CdV2O4 (I41/a)

The starting structure is Materials Project mp-18847.

Method
VASP relaxed the atoms and the lattice in PBE+U, with PBE PAW potentials (O, V_pv, Cd), a 520 eV cutoff, Gaussian smearing of 0.05 eV, U = 3.25 eV on V d and 5×5×5 k-points along the computed cell's own vectors. r2SCAN was run once at that geometry, with no U, from the same starting spins. The spins are collinear and spin–orbit coupling is left out, so no moment has an orbital part. An atom's moment is the part within a sphere round it, so the atoms' moments needn't add up to the cell's. In a test, such moments on V to Ni lay typically 0.2 to 0.4 μB from measured ordered moments. In a test, a search of spin orders like the one below ended with antiparallel spins for three in four known antiferromagnets, and with parallel ones for seven in eight ferromagnets.

Computing times, on virtual CPUs of a shared Intel Xeon server
Method | k-points | Work | Runs | Total CPU time
PBE+U (VASP) | 5×5×5 | 1 cell of 14 atoms, relaxed | 20 | 16 h
r2SCAN (VASP) | 5×5×5 | 1 cell of 14 atoms, fixed geometry | 1 | 1.8 h
A total includes any relaxation, mostly from another method's geometry, and further runs for band edges, spin states, other properties or references, whose cells and meshes can differ.

The relaxed crystal lies within 0.1 Å of the higher symmetry I41/amd. In a test of crystals so near a higher symmetry, about one in twenty had stopped over 1 meV per atom short of its minimum. The PBE+U formation energy is against the pure elements, each relaxed by the same method but with no U on V. It includes the fitted corrections of Wang et al. (2021) that the Materials Project uses: −0.687 eV for each O and −1.700 eV for each V. In a test on known compounds, such values lay typically 0.05 eV per atom from measured enthalpies, and over 0.18 in one case of ten. It doesn't show whether the crystal is stable against other compounds.

Structure
The crystal is tetragonal, I41/a (No. 88, origin choice 1), with a = 6.313 Å, c = 8.725 Å. These and the sites are of the conventional cell, and the computed one has 14 atoms.

Element | Site | Position | Spin moment in PBE+U (μB) | Spin moment in r2SCAN (μB)
O | 16f | 0.2864, 0.0075, 0.1406 | −0.02 | −0.01
V | 8d | 1/4, 0, 0.3750 | 1.90 | 1.86
Cd | 4a | 0, 0, 0 | 0.02 | 0.02

Results
Property | Method and value
Net spin moment of the 14-atom cell | PBE+U gives 8.00 μB, r2SCAN gives 8.00 μB
Formation energy | PBE+U gives −2.244 eV/atom
Volume | PBE+U gives 12.42 Å³ per atom

In PBE+U the state given has parallel spins, and a gap at the computed k-points. Its spins started with sizes of 3 μB on V. The crystal was first relaxed from a start with parallel spins, and two other patterns of signs were then tried at that geometry. The first state was taken further. The nearest other had antiparallel spins that cancel, and lay 19 meV per atom of V above it. An order that wasn't tried may lie lower. While the symmetry was kept, the lowest of these states had partly filled d levels and no gap. So it was relaxed again with no symmetry, which lets the d orbitals fill otherwise. That lowered it by 114 meV per atom, and gave the structure and values here. The orders weren't compared again. Any distortions of under 0.02 Å were then averaged out. The crystal started in the space group C2/m and ended in I41/a. That change may belong to this one state at 0 K, and need not be seen in a sample.

Experiment
The measured ordered moment of V is 1.19 μB (quoted by Wheeler et al., 2010; on samples of about this composition whose sites are disordered; it includes the orbital moment), while PBE+U gives 1.91 μB.